Relaxed structures: ScGaN2

In ScGaN2, every Ga atom was replaced by B or In. Each began in the structure of ScGaN2, and the atoms and the lattice relaxed within its symmetry.

ScInN2 (P3m1), held on the lattice of ScGaN2, relaxed in PBE (VASP):
{"group": "P3m1", "cell": {"a": 3.391, "c": 5.313}, "sites": [["In", "1a", 0, 0, 0.4996], ["N", "1a", 0, 0, 0.8959], ["N", "1c", "2/3", "1/3", 0.373], ["Sc", "1c", "2/3", "1/3", 0.9915]]}
